Relaxed structures: Zr5Al4

In Zr5Al4, every Zr atom was replaced by Ti or Hf. Each began in the structure of Zr5Al4, and the atoms and the lattice relaxed within its symmetry.

Zr5Al4 (P63/mcm), relaxed in r2SCAN:
{"group": "P6_3/mcm", "cell": {"a": 8.442, "c": 5.792}, "sites": [["Al", "2b", 0, 0, 0], ["Al", "6g", 0, 0.3697, 0.75], ["Zr", "4d", "1/3", "2/3", 0], ["Zr", "6g", 0, 0.2905, 0.25]]}

Zr5Al4 (P63/mcm), relaxed in PBEsol:
{"group": "P6_3/mcm", "cell": {"a": 8.381, "c": 5.721}, "sites": [["Al", "2b", 0, 0, 0], ["Al", "6g", 0, 0.368, 0.75], ["Zr", "4d", "1/3", "2/3", 0], ["Zr", "6g", 0, 0.2927, 0.25]]}

Zr5Al4 (P63/mcm), relaxed in r2SCAN+D3(BJ)-ATM:
{"group": "P6_3/mcm", "cell": {"a": 8.411, "c": 5.767}, "sites": [["Al", "2b", 0, 0, 0], ["Al", "6g", 0, 0.3692, 0.75], ["Zr", "4d", "1/3", "2/3", 0], ["Zr", "6g", 0, 0.2908, 0.25]]}

Zr5Al4 (P63/mcm), relaxed in HSE06:
{"group": "P6_3/mcm", "cell": {"a": 8.413, "c": 5.793}, "sites": [["Al", "2b", 0, 0, 0], ["Al", "6g", 0, 0.3696, 0.75], ["Zr", "4d", "1/3", "2/3", 0], ["Zr", "6g", 0, 0.2915, 0.25]]}

Ti5Al4 (P63/mcm), relaxed in r2SCAN:
{"group": "P6_3/mcm", "cell": {"a": 7.87, "c": 5.436}, "sites": [["Al", "2b", 0, 0, 0], ["Al", "6g", 0, 0.3616, 0.75], ["Ti", "4d", "1/3", "2/3", 0], ["Ti", "6g", 0, 0.3057, 0.25]]}

Ti5Al4 (P63/mcm), relaxed in PBEsol:
{"group": "P6_3/mcm", "cell": {"a": 7.835, "c": 5.392}, "sites": [["Al", "2b", 0, 0, 0], ["Al", "6g", 0, 0.3615, 0.75], ["Ti", "4d", "1/3", "2/3", 0], ["Ti", "6g", 0, 0.3057, 0.25]]}

Ti5Al4 (P63/mcm), relaxed in r2SCAN+D3(BJ)-ATM:
{"group": "P6_3/mcm", "cell": {"a": 7.837, "c": 5.411}, "sites": [["Al", "2b", 0, 0, 0], ["Al", "6g", 0, 0.3611, 0.75], ["Ti", "4d", "1/3", "2/3", 0], ["Ti", "6g", 0, 0.306, 0.25]]}

Ti5Al4 (P63/mcm), relaxed in HSE06:
{"group": "P6_3/mcm", "cell": {"a": 7.828, "c": 5.438}, "sites": [["Al", "2b", 0, 0, 0], ["Al", "6g", 0, 0.3597, 0.75], ["Ti", "4d", "1/3", "2/3", 0], ["Ti", "6g", 0, 0.3093, 0.25]]}

Hf5Al4 (P63/mcm), relaxed in PBEsol:
{"group": "P6_3/mcm", "cell": {"a": 8.262, "c": 5.709}, "sites": [["Al", "2b", 0, 0, 0], ["Al", "6g", 0, 0.3711, 0.75], ["Hf", "4d", "1/3", "2/3", 0], ["Hf", "6g", 0, 0.2916, 0.25]]}

Hf5Al4 (P63/mcm), relaxed in r2SCAN+D3(BJ)-ATM:
{"group": "P6_3/mcm", "cell": {"a": 8.274, "c": 5.742}, "sites": [["Al", "2b", 0, 0, 0], ["Al", "6g", 0, 0.3728, 0.75], ["Hf", "4d", "1/3", "2/3", 0], ["Hf", "6g", 0, 0.2891, 0.25]]}

Hf5Al4 (P63/mcm), relaxed in HSE06:
{"group": "P6_3/mcm", "cell": {"a": 8.308, "c": 5.799}, "sites": [["Al", "2b", 0, 0, 0], ["Al", "6g", 0, 0.3739, 0.75], ["Hf", "4d", "1/3", "2/3", 0], ["Hf", "6g", 0, 0.2884, 0.25]]}

Ti5Al4 (P63/mcm), held on the lattice of Zr5Al4, spin-polarized, relaxed in r2SCAN:
{"group": "P6_3/mcm", "cell": {"a": 8.442, "c": 5.792}, "sites": [["Al", "2b", 0, 0, 0], ["Al", "6g", 0, 0.3803, 0.75], ["Ti", "4d", "1/3", "2/3", 0], ["Ti", "6g", 0, 0.2816, 0.25]]}

Ti5Al4 (P63/mcm), held on the lattice of Zr5Al4, spin-polarized, relaxed in PBEsol:
{"group": "P6_3/mcm", "cell": {"a": 8.381, "c": 5.722}, "sites": [["Al", "2b", 0, 0, 0], ["Al", "6g", 0, 0.3723, 0.75], ["Ti", "4d", "1/3", "2/3", 0], ["Ti", "6g", 0, 0.2962, 0.25]]}

Ti5Al4 (P63/mcm), held on the lattice of Zr5Al4, spin-polarized, relaxed in r2SCAN+D3(BJ)-ATM:
{"group": "P6_3/mcm", "cell": {"a": 8.411, "c": 5.767}, "sites": [["Al", "2b", 0, 0, 0], ["Al", "6g", 0, 0.3792, 0.75], ["Ti", "4d", "1/3", "2/3", 0], ["Ti", "6g", 0, 0.283, 0.25]]}

Ti5Al4 (P63/mcm), held on the lattice of Zr5Al4, spin-polarized, relaxed in HSE06:
{"group": "P6_3/mcm", "cell": {"a": 8.413, "c": 5.792}, "sites": [["Al", "2b", 0, 0, 0], ["Al", "6g", 0, 0.3821, 0.75], ["Ti", "4d", "1/3", "2/3", 0], ["Ti", "6g", 0, 0.2792, 0.25]]}
